Relaxed structures: HgTe

In HgTe, every Hg atom was replaced by Mg, Zn or Cd. Each began in the structure of HgTe, and the atoms and the lattice relaxed within its symmetry.

HgTe (P3221), relaxed in LDA+SOC (our DFT code):
{"group": "P3_221", "cell": {"a": 4.43, "c": 10.028}, "sites": [["Hg", "3a", 0, 0.3621, "1/3"], ["Te", "3b", 0, 0.4513, "5/6"]]}

MgTe (Fm-3m), relaxed in PBE (VASP):
{"group": "Fm-3m", "cell": {"a": 5.973}, "sites": [["Mg", "4b", 0, 0, 0.5], ["Te", "4a", 0, 0, 0]]}

ZnTe (P6222), relaxed in PBE (VASP):
{"group": "P6_222", "cell": {"a": 4.346, "c": 9.768}, "sites": [["Te", "3c", 0, 0.5, "2/3"], ["Zn", "3d", 0, 0.5, "1/6"]]}

ZnTe (P6222), relaxed in r2SCAN (our DFT code):
{"group": "P6_222", "cell": {"a": 4.298, "c": 9.717}, "sites": [["Te", "3c", 0, 0.5, "2/3"], ["Zn", "3d", 0, 0.5, "1/6"]]}

ZnTe (P6222), relaxed in LDA (SIESTA):
{"group": "P6_222", "cell": {"a": 4.165, "c": 9.644}, "sites": [["Te", "3c", 0, 0.5, "2/3"], ["Zn", "3d", 0, 0.5, "1/6"]]}

CdTe (P3221), relaxed in PBE (VASP):
{"group": "P3_221", "cell": {"a": 4.619, "c": 10.48}, "sites": [["Cd", "3a", 0, 0.4969, "1/3"], ["Te", "3b", 0, 0.4987, "5/6"]]}

CdTe (P3221), relaxed in LDA+SOC (our DFT code):
{"group": "P3_221", "cell": {"a": 4.483, "c": 10.099}, "sites": [["Cd", "3a", 0, 0.5052, "1/3"], ["Te", "3b", 0, 0.5028, "5/6"]]}

CdTe (P3221), relaxed in r2SCAN (our DFT code):
{"group": "P3_221", "cell": {"a": 4.562, "c": 10.466}, "sites": [["Cd", "3a", 0, 0.4985, "1/3"], ["Te", "3b", 0, 0.4993, "5/6"]]}

CdTe (P3221), relaxed in LDA (SIESTA):
{"group": "P3_221", "cell": {"a": 4.348, "c": 10.251}, "sites": [["Cd", "3a", 0, 0.4075, "1/3"], ["Te", "3b", 0, 0.445, "5/6"]]}

CdTe (P3221), held on the lattice of HgTe, relaxed in PBE (VASP):
{"group": "P3_221", "cell": {"a": 4.74, "c": 10.407}, "sites": [["Cd", "3a", 0, 0.4979, "1/3"], ["Te", "3b", 0, 0.4993, "5/6"]]}

CdTe (P3221), held on the lattice of HgTe, relaxed in r2SCAN (our DFT code):
{"group": "P3_221", "cell": {"a": 4.676, "c": 10.388}, "sites": [["Cd", "3a", 0, 0.4991, "1/3"], ["Te", "3b", 0, 0.4997, "5/6"]]}

CdTe (P3221), held on the lattice of HgTe, relaxed in LDA (SIESTA):
{"group": "P3_221", "cell": {"a": 4.256, "c": 10.177}, "sites": [["Cd", "3a", 0, 0.3342, "1/3"], ["Te", "3b", 0, 0.3423, "5/6"]]}
